Orthorhombic InGaNSb from first principles

InGaNSb was built from InGaAsSb (Pmmm; itself made from InSb by substitution) by replacing As by N.

PBEsol: plane-wave DFT (VASP), gave the structure
HSE06: hybrid DFT (VASP), at the PBEsol geometry

Computing times, on virtual CPUs of a shared AMD EPYC server
Method | k-points | One run
PBEsol (VASP) | 9×8×8 | 2.4 min on 1 CPU
HSE06 (VASP) | 8×8×8 | 24 min on 16 CPUs
One run is the wall time to compute the 4-atom cell from scratch, at fixed geometry with those k-points, plus any analysis of its bands, orbitals and charges, which differs between methods. HSE06 (VASP) takes its exact exchange from every second k-point along each axis.

The cell's proportions changed by 40% as it relaxed. A machine-learned potential finds that this structure, once disturbed, distorts and gains at least 655 meV per atom. The Fermi velocity is from interpolated bands, which at times puts it 10 to 20% too low. HSE06 tends to make a metal's bands too wide and its moments too large, so a GGA is often nearer to measurement. The density of states is a broadened average over interpolated bands, and can be 20% or more from the value at the Fermi level itself.

Orthorhombic, Pmmm (No. 47), with a = 3.707 Å, b = 3.715 Å, c = 5.402 Å
Ga 1a (0, 0, 0)
N 1g (0, 1/2, 1/2)
In 1d (1/2, 0, 1/2)
Sb 1f (1/2, 1/2, 0)

Formation energy (eV/atom): PBEsol gives 0.868
Volume per atom (Å³): PBEsol gives 18.60
Density of states at E_F (states/eV per atom): PBEsol gives 0.56, HSE06 gives 0.39
Highest phonon at Γ (cm⁻¹): PBEsol gives 237
Mean Fermi velocity (10⁵ m/s): PBEsol gives 6.4, HSE06 gives 9.4

It has no band gap in PBEsol. It has none in HSE06 either. r2SCAN in the program VASP has no result, as its relaxation didn't settle in 14 steps. The machine-learned potential PET-OMat-S has no result, as it relaxes the parent to another structure.

At 0 K, PBEsol finds it unstable, with imaginary vibration at the zone centre (down to 296i cm⁻¹). In PBEsol it is unstable against its elements.